Relaxed structures: Ta4NbN5

The amount of C in Ta4NbN5 was varied, by putting it in place of one N atom (site 2 of 3) in cells of 40 and 10 atoms. In each cell the atoms and the lattice relaxed.

Ta4NbN5 (P-6m2), relaxed in WC (SIESTA):
{"group": "P-6m2", "cell": {"a": 2.931, "c": 14.37}, "sites": [["N", "1f", "2/3", "1/3", 0.5], ["N", "2i", "2/3", "1/3", 0.101], ["N", "2i", "2/3", "1/3", 0.3001], ["Nb", "1a", 0, 0, 0], ["Ta", "2g", 0, 0, 0.1999], ["Ta", "2g", 0, 0, 0.4]]}

C substituting for N (site 2 of 3) in Ta4NbN5 (P-6m2), 5% C, relaxed in r2SCAN (our DFT code):
{"group": "P3m1", "cell": {"a": 5.889, "c": 14.404}, "sites": [["C", "1a", 0, 0, 0.8998], ["N", "1a", 0, 0, 0.1015], ["N", "1a", 0, 0, 0.3002], ["N", "1a", 0, 0, 0.4999], ["N", "1a", 0, 0, 0.6992], ["N", "3d", 0, 0.5, 0.4998], ["N", "3d", 0.0001, 0.5, 0.8988], ["N", "3d", 0.5, 0, 0.3002], ["N", "3d", 0.5008, 0.0016, 0.6992], ["N", "3d", 0.5009, 0.0019, 0.1019], ["Nb", "1c", "2/3", "1/3", 0.9999], ["Nb", "3d", 0.1664, 0.3329, 0.9996], ["Ta", "1c", "2/3", "1/3", 0.1999], ["Ta", "1c", "2/3", "1/3", 0.4], ["Ta", "1c", "2/3", "1/3", 0.6], ["Ta", "1c", "2/3", "1/3", 0.8], ["Ta", "3d", 0.1663, 0.3325, 0.8005], ["Ta", "3d", 0.1667, 0.3333, 0.6001], ["Ta", "3d", 0.1667, 0.3333, 0.1998], ["Ta", "3d", 0.1667, 0.3334, 0.3999]]}

C substituting for N (site 2 of 3) in Ta4NbN5 (P-6m2), 5% C, relaxed in PBEsol (our DFT code):
{"group": "P3m1", "cell": {"a": 5.862, "c": 14.328}, "sites": [["C", "1a", 0, 0, 0.9001], ["N", "1a", 0, 0, 0.101], ["N", "1a", 0, 0, 0.3], ["N", "1a", 0, 0, 0.4999], ["N", "1a", 0, 0, 0.6995], ["N", "3d", 0, 0.5, 0.3001], ["N", "3d", 0.0001, 0.5, 0.4998], ["N", "3d", 0.5001, 0.0002, 0.8993], ["N", "3d", 0.5008, 0.0017, 0.6994], ["N", "3d", 0.501, 0.002, 0.1014], ["Nb", "1c", "2/3", "1/3", 0.9999], ["Nb", "3d", 0.1666, 0.3331, 0.9997], ["Ta", "1c", "2/3", "1/3", 0.1998], ["Ta", "1c", "2/3", "1/3", 0.3999], ["Ta", "1c", "2/3", "1/3", 0.6], ["Ta", "1c", "2/3", "1/3", 0.8002], ["Ta", "3d", 0.1664, 0.3328, 0.8006], ["Ta", "3d", 0.1667, 0.3333, 0.6001], ["Ta", "3d", 0.1667, 0.3333, 0.1997], ["Ta", "3d", 0.1667, 0.3334, 0.3999]]}

C substituting for N (site 2 of 3) in Ta4NbN5 (P-6m2), 20% C, relaxed in r2SCAN (our DFT code):
10
Lattice="2.9596 0 0 -1.4798 2.5631 0 0 0 14.3871" pbc="T T T"
N 1.48 0.854 1.488
Ta 0 0 2.874
N 1.48 0.854 4.322
Ta 0 0 5.753
N 1.48 0.854 7.187
Ta 0 0 8.631
N 1.48 0.854 10.035
Ta 0 0 11.529
C 1.48 0.854 12.94
Nb 0 0 14.37

C substituting for N (site 2 of 3) in Ta4NbN5 (P-6m2), 20% C, relaxed in PBEsol (our DFT code):
10
Lattice="2.9447 0 0 -1.4724 2.5502 0 0 0 14.3153" pbc="T T T"
N 1.472 0.85 1.475
Ta 0 0 2.859
N 1.472 0.85 4.298
Ta 0 0 5.724
N 1.472 0.85 7.152
Ta 0 0 8.588
N 1.472 0.85 9.987
Ta 0 0 11.468
C 1.472 0.85 12.88
Nb 0 0 14.303

C substituting for N (site 2 of 3) in Ta4NbN5 (P-6m2), 20% C, relaxed in WC (SIESTA):
10
Lattice="2.9494 0 0 -1.4747 2.5542 0 0 0 14.3396" pbc="T T T"
N 1.475 0.851 1.48
Ta 0 0 2.865
N 1.475 0.851 4.307
Ta 0 0 5.735
N 1.475 0.851 7.165
Ta 0 0 8.603
N 1.475 0.851 10.003
Ta 0 0 11.488
C 1.475 0.851 12.897
Nb 0 0 14.326
